Relaxed structures: CsBSe3

Films of CsBSe3 with (001) faces were cut to different thicknesses. Each has the bulk's composition, and bare surfaces. The in-plane lattice was held at the bulk's, and all atoms relaxed.

CsBSe3 (P21/c), relaxed in PBE (GPAW):
{"group": "P2_1/c", "cell": {"a": 7.781, "b": 13.072, "c": 6.288, "beta": 104.71}, "sites": [["B", "4e", 0.2877, 0.7326, 0.8163], ["Cs", "4e", 0.2611, 0.0784, 0.7089], ["Se", "4e", 0.0629, 0.6805, 0.3241], ["Se", "4e", 0.1941, 0.5969, 0.6661], ["Se", "4e", 0.4399, 0.6981, 0.1268]]}

The (001) surface of CsBSe3 (P21/c), 6.1 Å film, relaxed in PBE (GPAW):
20
Lattice="7.7844 0 0 0 13.0701 0 0 0 17.5771" pbc="T T F"
Se 4.524 3.753 5.163
Se 7.268 4.978 6.673
Se 1.424 11.041 6.737
B 5.532 3.966 6.917
Cs 5.649 8.511 6.892
Se 3.748 5.104 6.981
Cs 1.828 1.764 7.099
Se 5.694 2.353 8.17
B 2.198 10.119 8.211
Se 1.395 8.35 8.606
Se 0.175 4.721 8.972
B 7.157 2.951 9.366
Se 3.661 10.717 9.407
Cs 7.526 11.306 10.478
Se 5.607 7.967 10.597
Cs 3.705 4.559 10.685
B 3.823 9.104 10.66
Se 0.146 2.03 10.84
Se 2.086 8.092 10.904
Se 4.831 9.317 12.415

The (001) surface of CsBSe3 (P21/c), 12.2 Å film, relaxed in PBE (GPAW):
40
Lattice="7.7844 0 0 0 13.0701 0 0 0 23.6754" pbc="T T F"
Se 5.312 2.832 5.751
Se 0.814 10.986 6.203
Se 4.022 4.625 6.684
Cs 5.929 8.052 6.774
Cs 2.281 1.318 7.219
B 1.943 10.065 7.399
B 5.663 3.633 7.602
Se 7.43 4.632 7.563
Se 1.599 8.168 8.028
Se 3.628 10.813 8.233
Se 5.312 2.621 9.338
Se 7.214 5.378 9.842
Cs 6.949 12.034 9.784
B 3.279 10.182 10.171
Se 1.563 8.984 10.3
Cs 3.324 5.59 10.428
Se 0.784 2.472 10.594
B 6.738 3.511 10.573
Se 2.788 11.921 11.139
Se 4.876 9.297 11.166
Se 0.353 1.149 12.537
Se 6.049 3.773 12.51
B 4.187 9.559 13.102
Se 2.356 10.598 13.082
Cs 7.601 7.48 13.247
Se 1.578 4.086 13.376
B 7.646 2.888 13.504
Se 3.711 7.692 13.834
Cs 3.976 1.036 13.892
Se 5.613 10.449 14.337
Se 7.297 2.257 15.442
Se 1.541 4.902 15.647
Se 3.495 8.438 16.112
B 5.262 9.437 16.073
B 1.198 3.005 16.276
Cs 0.86 11.752 16.456
Cs 4.996 5.019 16.901
Se 6.903 8.445 16.991
Se 2.326 2.084 17.472
Se 5.613 10.238 17.924
